Relaxed structures: Mg2SiO4

In Mg2SiO4, one Mg atom in 16 was replaced by Mo or Pt. All runs used one cell of 56 atoms, in which the atoms and the lattice relaxed.

Mg2SiO4 (Fd-3m), relaxed in HISS:
{"group": "Fd-3m", "origin": 2, "cell": {"a": 8.029}, "sites": [["Mg", "16c", 0, 0, 0], ["O", "32e", 0.0061, 0.0061, 0.7439], ["Si", "8b", 0.125, 0.125, 0.625]]}

Mo substituting for Mg in Mg2SiO4 (Fd-3m), 1 in 16, spin-polarized, relaxed in HSE06:
{"group": "R-3m", "cell": {"a": 11.49, "c": 13.921}, "sites": [["Mg", "9e", 0, 0.5, 0], ["Mg", "18g", 0, 0.2502, 0.5], ["Mg", "18h", 0.0823, 0.1645, 0.1654], ["Mo", "3a", 0, 0, 0], ["O", "6c", 0, 0, 0.2563], ["O", "18h", 0.0019, 0.5009, 0.2546], ["O", "18h", 0.0791, 0.1581, 0.4148], ["O", "18h", 0.0921, 0.1841, 0.9195], ["O", "36i", 0.0064, 0.2511, 0.7478], ["Si", "6c", 0, 0, 0.3758], ["Si", "18h", 0.0069, 0.5035, 0.3738]]}

Mo substituting for Mg in Mg2SiO4 (Fd-3m), 1 in 16, spin-polarized, relaxed in PBEsol:
{"group": "R-3m", "cell": {"a": 11.517, "c": 13.949}, "sites": [["Mg", "9e", 0, 0.5, 0], ["Mg", "18g", 0, 0.2503, 0.5], ["Mg", "18h", 0.082, 0.164, 0.1649], ["Mo", "3a", 0, 0, 0], ["O", "6c", 0, 0, 0.2561], ["O", "18h", 0.0021, 0.501, 0.2538], ["O", "18h", 0.0793, 0.1587, 0.415], ["O", "18h", 0.0917, 0.1834, 0.9206], ["O", "36i", 0.0061, 0.2508, 0.748], ["Si", "6c", 0, 0, 0.3759], ["Si", "18h", 0.0073, 0.5037, 0.3733]]}

Mo substituting for Mg in Mg2SiO4 (Fd-3m), 1 in 16, spin-polarized, relaxed in r2SCAN:
{"group": "R-3m", "cell": {"a": 11.497, "c": 13.925}, "sites": [["Mg", "9e", 0, 0.5, 0], ["Mg", "18g", 0, 0.2503, 0.5], ["Mg", "18h", 0.0822, 0.1644, 0.1653], ["Mo", "3a", 0, 0, 0], ["O", "6c", 0, 0, 0.2563], ["O", "18h", 0.002, 0.501, 0.2544], ["O", "18h", 0.0791, 0.1583, 0.4149], ["O", "18h", 0.0923, 0.1845, 0.9194], ["O", "36i", 0.0062, 0.2508, 0.7478], ["Si", "6c", 0, 0, 0.3759], ["Si", "18h", 0.0073, 0.5037, 0.3737]]}

Mo substituting for Mg in Mg2SiO4 (Fd-3m), 1 in 16, spin-polarized, relaxed in HISS:
{"group": "R-3m", "cell": {"a": 11.445, "c": 13.874}, "sites": [["Mg", "9e", 0, 0.5, 0], ["Mg", "18g", 0, 0.2502, 0.5], ["Mg", "18h", 0.0825, 0.1649, 0.1657], ["Mo", "3a", 0, 0, 0], ["O", "6c", 0, 0, 0.2564], ["O", "18h", 0.0016, 0.5008, 0.2551], ["O", "18h", 0.0789, 0.1579, 0.4148], ["O", "18h", 0.0922, 0.1843, 0.9188], ["O", "36i", 0.0066, 0.2512, 0.7476], ["Si", "6c", 0, 0, 0.3757], ["Si", "18h", 0.0066, 0.5033, 0.3741]]}

Pt substituting for Mg in Mg2SiO4 (Fd-3m), 1 in 16, spin-polarized, relaxed in HSE06:
{"group": "R-3m", "cell": {"a": 11.504, "c": 13.918}, "sites": [["Mg", "9e", 0, 0.5, 0], ["Mg", "18g", 0, 0.25, 0.5], ["Mg", "18h", 0.0832, 0.1663, 0.1654], ["O", "6c", 0, 0, 0.2551], ["O", "18h", 0.0013, 0.5006, 0.2557], ["O", "18h", 0.0789, 0.1578, 0.4146], ["O", "18h", 0.0932, 0.1864, 0.9143], ["O", "36i", 0.0057, 0.2509, 0.7475], ["Pt", "3a", 0, 0, 0], ["Si", "6c", 0, 0, 0.3751], ["Si", "18h", 0.0071, 0.5036, 0.375]]}

Pt substituting for Mg in Mg2SiO4 (Fd-3m), 1 in 16, spin-polarized, relaxed in PBEsol:
{"group": "R-3m", "cell": {"a": 11.538, "c": 13.931}, "sites": [["Mg", "9e", 0, 0.5, 0], ["Mg", "18g", 0, 0.25, 0.5], ["Mg", "18h", 0.083, 0.166, 0.1646], ["O", "6c", 0, 0, 0.2544], ["O", "18h", 0.0016, 0.5008, 0.2551], ["O", "18h", 0.0791, 0.1582, 0.4147], ["O", "18h", 0.0933, 0.1865, 0.9144], ["O", "36i", 0.0052, 0.2505, 0.7477], ["Pt", "3a", 0, 0, 0], ["Si", "6c", 0, 0, 0.3749], ["Si", "18h", 0.0078, 0.5039, 0.3748]]}

Pt substituting for Mg in Mg2SiO4 (Fd-3m), 1 in 16, spin-polarized, relaxed in r2SCAN:
{"group": "R-3m", "cell": {"a": 11.513, "c": 13.916}, "sites": [["Mg", "9e", 0, 0.5, 0], ["Mg", "18g", 0, 0.25, 0.5], ["Mg", "18h", 0.0831, 0.1662, 0.1651], ["O", "6c", 0, 0, 0.2549], ["O", "18h", 0.0013, 0.5007, 0.2556], ["O", "18h", 0.079, 0.1579, 0.4147], ["O", "18h", 0.0935, 0.1871, 0.9139], ["O", "36i", 0.0055, 0.2507, 0.7475], ["Pt", "3a", 0, 0, 0], ["Si", "6c", 0, 0, 0.3751], ["Si", "18h", 0.0076, 0.5038, 0.375]]}

Pt substituting for Mg in Mg2SiO4 (Fd-3m), 1 in 16, spin-polarized, relaxed in HISS:
{"group": "R-3m", "cell": {"a": 11.457, "c": 13.875}, "sites": [["Mg", "9e", 0, 0.5, 0], ["Mg", "18g", 0, 0.2501, 0.5], ["Mg", "18h", 0.0833, 0.1666, 0.1658], ["O", "6c", 0, 0, 0.2555], ["O", "18h", 0.0011, 0.5005, 0.256], ["O", "18h", 0.0788, 0.1576, 0.4146], ["O", "18h", 0.0931, 0.1862, 0.9143], ["O", "36i", 0.006, 0.2512, 0.7474], ["Pt", "3a", 0, 0, 0], ["Si", "6c", 0, 0, 0.3752], ["Si", "18h", 0.0067, 0.5033, 0.3751]]}
